Relaxed structures: Mn2Cu3

A uniaxial stress strained Mn2Cu3 along [100]. Positive strain is tensile. The atoms and the rest of the lattice relaxed, so that the only stress is the imposed one.

Mn2Cu3 (I4/mmm), spin-polarized, relaxed in PBEsol (VASP):
{"group": "I4/mmm", "cell": {"a": 2.998, "c": 13.663}, "sites": [["Cu", "2a", 0, 0, 0], ["Cu", "4e", 0, 0, 0.2023], ["Mn", "4e", 0, 0, 0.3969]]}

Mn2Cu3 (I4/mmm), -1% uniaxial strain along [100], spin-polarized, relaxed in PBEsol (VASP):
{"group": "Immm", "cell": {"a": 2.968, "b": 3.03, "c": 13.652}, "sites": [["Cu", "2a", 0, 0, 0], ["Cu", "4i", 0, 0, 0.2023], ["Mn", "4i", 0, 0, 0.3969]]}

Mn2Cu3 (I4/mmm), -0.5% uniaxial strain along [100], spin-polarized, relaxed in PBEsol (VASP):
{"group": "Immm", "cell": {"a": 2.983, "b": 3.014, "c": 13.66}, "sites": [["Cu", "2a", 0, 0, 0], ["Cu", "4i", 0, 0, 0.2023], ["Mn", "4i", 0, 0, 0.3969]]}

Mn2Cu3 (I4/mmm), +0.5% uniaxial strain along [100], spin-polarized, relaxed in PBEsol (VASP):
{"group": "Immm", "cell": {"a": 2.983, "b": 3.013, "c": 13.662}, "sites": [["Cu", "2a", 0, 0, 0], ["Cu", "4i", 0, 0, 0.2023], ["Mn", "4i", 0, 0, 0.3969]]}

Mn2Cu3 (I4/mmm), +1% uniaxial strain along [100], spin-polarized, relaxed in PBEsol (VASP):
{"group": "Immm", "cell": {"a": 2.968, "b": 3.028, "c": 13.658}, "sites": [["Cu", "2a", 0, 0, 0], ["Cu", "4i", 0, 0, 0.2023], ["Mn", "4i", 0, 0, 0.3969]]}

Mn2Cu3 (I4/mmm), +1% uniaxial strain along [100], other dimensions held, spin-polarized, relaxed in PBEsol (VASP):
{"group": "Immm", "cell": {"a": 2.998, "b": 3.028, "c": 13.663}, "sites": [["Cu", "2a", 0, 0, 0], ["Cu", "4i", 0, 0, 0.2023], ["Mn", "4i", 0, 0, 0.3968]]}
